Relaxed structures: LuPO4

Hydrostatic pressure was applied to LuPO4. The atoms and the lattice relaxed at each pressure.

LuPO4 (I41/amd), relaxed in BEEF-vdW (VASP):
{"group": "I4_1/amd", "origin": 2, "cell": {"a": 6.89, "c": 6.02}, "sites": [["Lu", "4b", 0, 0.25, 0.375], ["O", "16h", 0, 0.0747, 0.7134], ["P", "4a", 0, 0.25, 0.875]]}

LuPO4 (I41/amd), relaxed in PBEsol+D3(BJ) (VASP):
{"group": "I4_1/amd", "origin": 2, "cell": {"a": 6.754, "c": 5.934}, "sites": [["Lu", "4b", 0, 0.25, 0.375], ["O", "16h", 0, 0.072, 0.7117], ["P", "4a", 0, 0.25, 0.875]]}

LuPO4 (I41/amd), relaxed in optB88-vdW (CP2K):
{"group": "I4_1/amd", "origin": 2, "cell": {"a": 6.818, "c": 5.996}, "sites": [["Lu", "4b", 0, 0.25, 0.375], ["O", "16h", 0, 0.0731, 0.7112], ["P", "4a", 0, 0.25, 0.875]]}

LuPO4 (I41/amd), at 4 GPa, relaxed in r2SCAN (our DFT code):
{"group": "I4_1/amd", "origin": 2, "cell": {"a": 6.731, "c": 5.928}, "sites": [["Lu", "4b", 0, 0.25, 0.375], ["O", "16h", 0, 0.0721, 0.713], ["P", "4a", 0, 0.25, 0.875]]}

LuPO4 (I41/amd), at 4 GPa, relaxed in PBEsol (our DFT code):
{"group": "I4_1/amd", "origin": 2, "cell": {"a": 6.726, "c": 5.913}, "sites": [["Lu", "4b", 0, 0.25, 0.375], ["O", "16h", 0, 0.0715, 0.7113], ["P", "4a", 0, 0.25, 0.875]]}

LuPO4 (I41/amd), at 4 GPa, relaxed in BEEF-vdW (VASP):
{"group": "I4_1/amd", "origin": 2, "cell": {"a": 6.809, "c": 5.992}, "sites": [["Lu", "4b", 0, 0.25, 0.375], ["O", "16h", 0, 0.0732, 0.7135], ["P", "4a", 0, 0.25, 0.875]]}

LuPO4 (I41/amd), at 4 GPa, relaxed in optB88-vdW (CP2K):
{"group": "I4_1/amd", "origin": 2, "cell": {"a": 6.75, "c": 5.969}, "sites": [["Lu", "4b", 0, 0.25, 0.375], ["O", "16h", 0, 0.0719, 0.7113], ["P", "4a", 0, 0.25, 0.875]]}

LuPO4 (I41/amd), at 8 GPa, relaxed in r2SCAN (our DFT code):
{"group": "I4_1/amd", "origin": 2, "cell": {"a": 6.676, "c": 5.902}, "sites": [["Lu", "4b", 0, 0.25, 0.375], ["O", "16h", 0, 0.0711, 0.713], ["P", "4a", 0, 0.25, 0.875]]}

LuPO4 (I41/amd), at 8 GPa, relaxed in PBEsol (our DFT code):
{"group": "I4_1/amd", "origin": 2, "cell": {"a": 6.669, "c": 5.886}, "sites": [["Lu", "4b", 0, 0.25, 0.375], ["O", "16h", 0, 0.0704, 0.7113], ["P", "4a", 0, 0.25, 0.875]]}

LuPO4 (I41/amd), at 8 GPa, relaxed in BEEF-vdW (VASP):
{"group": "I4_1/amd", "origin": 2, "cell": {"a": 6.742, "c": 5.964}, "sites": [["Lu", "4b", 0, 0.25, 0.375], ["O", "16h", 0, 0.0719, 0.7136], ["P", "4a", 0, 0.25, 0.875]]}

LuPO4 (I41/amd), at 8 GPa, relaxed in PBEsol+D3(BJ) (VASP):
{"group": "I4_1/amd", "origin": 2, "cell": {"a": 6.64, "c": 5.878}, "sites": [["Lu", "4b", 0, 0.25, 0.375], ["O", "16h", 0, 0.0699, 0.7117], ["P", "4a", 0, 0.25, 0.875]]}

LuPO4 (I41/amd), at 8 GPa, relaxed in optB88-vdW (CP2K):
{"group": "I4_1/amd", "origin": 2, "cell": {"a": 6.692, "c": 5.941}, "sites": [["Lu", "4b", 0, 0.25, 0.375], ["O", "16h", 0, 0.0709, 0.7113], ["P", "4a", 0, 0.25, 0.875]]}

LuPO4 (I41/amd), at 16 GPa, relaxed in r2SCAN (our DFT code):
{"group": "I4_1/amd", "origin": 2, "cell": {"a": 6.585, "c": 5.851}, "sites": [["Lu", "4b", 0, 0.25, 0.375], ["O", "16h", 0, 0.0695, 0.7128], ["P", "4a", 0, 0.25, 0.875]]}

LuPO4 (I41/amd), at 16 GPa, relaxed in PBEsol (our DFT code):
{"group": "I4_1/amd", "origin": 2, "cell": {"a": 6.576, "c": 5.834}, "sites": [["Lu", "4b", 0, 0.25, 0.375], ["O", "16h", 0, 0.0688, 0.7112], ["P", "4a", 0, 0.25, 0.875]]}

LuPO4 (I41/amd), at 16 GPa, relaxed in BEEF-vdW (VASP):
{"group": "I4_1/amd", "origin": 2, "cell": {"a": 6.637, "c": 5.908}, "sites": [["Lu", "4b", 0, 0.25, 0.375], ["O", "16h", 0, 0.0701, 0.7134], ["P", "4a", 0, 0.25, 0.875]]}

LuPO4 (I41/amd), at 16 GPa, relaxed in optB88-vdW (CP2K):
{"group": "I4_1/amd", "origin": 2, "cell": {"a": 6.599, "c": 5.888}, "sites": [["Lu", "4b", 0, 0.25, 0.375], ["O", "16h", 0, 0.0693, 0.7111], ["P", "4a", 0, 0.25, 0.875]]}
